Relaxed structures: RuCuAl2

Biaxial strain was applied to RuCuAl2 in the (001) plane. Positive strain is tensile. The atoms and the rest of the lattice relaxed, so that the only stress is the imposed one.

RuCuAl2 (Amm2), -1% biaxial strain in the (001) plane, relaxed in PBEsol (VASP):
{"group": "Amm2", "cell": {"a": 2.997, "b": 5.894, "c": 17.639}, "sites": [["Al", "4d", 0, 0.2396, 0.7466], ["Al", "4d", 0, 0.2466, 0.0866], ["Al", "4d", 0, 0.2493, 0.4167], ["Cu", "2b", 0.5, 0, 0.0001], ["Cu", "2b", 0.5, 0, 0.3298], ["Cu", "2b", 0.5, 0, 0.5024], ["Ru", "2b", 0.5, 0, 0.1681], ["Ru", "2b", 0.5, 0, 0.6627], ["Ru", "2b", 0.5, 0, 0.837]]}

RuCuAl2 (Amm2), -2% biaxial strain in the (001) plane, relaxed in PBEsol (VASP):
{"group": "Amm2", "cell": {"a": 2.967, "b": 5.834, "c": 17.881}, "sites": [["Al", "4d", 0, 0.2392, 0.7467], ["Al", "4d", 0, 0.2453, 0.0867], ["Al", "4d", 0, 0.2487, 0.4165], ["Cu", "2b", 0.5, 0, 0.3293], ["Cu", "2b", 0.5, 0, 0.5033], ["Cu", "2b", 0.5, 0, 0.9997], ["Ru", "2b", 0.5, 0, 0.169], ["Ru", "2b", 0.5, 0, 0.6626], ["Ru", "2b", 0.5, 0, 0.8363]]}

RuCuAl2 (Amm2), -3% biaxial strain in the (001) plane, relaxed in PBEsol (VASP):
{"group": "Amm2", "cell": {"a": 2.937, "b": 5.775, "c": 18.134}, "sites": [["Al", "4d", 0, 0.239, 0.7469], ["Al", "4d", 0, 0.2439, 0.0868], ["Al", "4d", 0, 0.2483, 0.4162], ["Cu", "2b", 0.5, 0, 0.3292], ["Cu", "2b", 0.5, 0, 0.5039], ["Cu", "2b", 0.5, 0, 0.9991], ["Ru", "2b", 0.5, 0, 0.1699], ["Ru", "2b", 0.5, 0, 0.6625], ["Ru", "2b", 0.5, 0, 0.8356]]}

RuCuAl2 (Amm2), -3% biaxial strain in the (001) plane, other dimensions held, relaxed in PBEsol (VASP):
{"group": "Amm2", "cell": {"a": 2.937, "b": 5.775, "c": 17.421}, "sites": [["Al", "4d", 0, 0.2414, 0.7474], ["Al", "4d", 0, 0.2469, 0.0853], ["Al", "4d", 0, 0.2476, 0.4172], ["Cu", "2b", 0.5, 0, 0.3304], ["Cu", "2b", 0.5, 0, 0.5022], ["Cu", "2b", 0.5, 0, 0.9998], ["Ru", "2b", 0.5, 0, 0.1678], ["Ru", "2b", 0.5, 0, 0.6629], ["Ru", "2b", 0.5, 0, 0.8371]]}
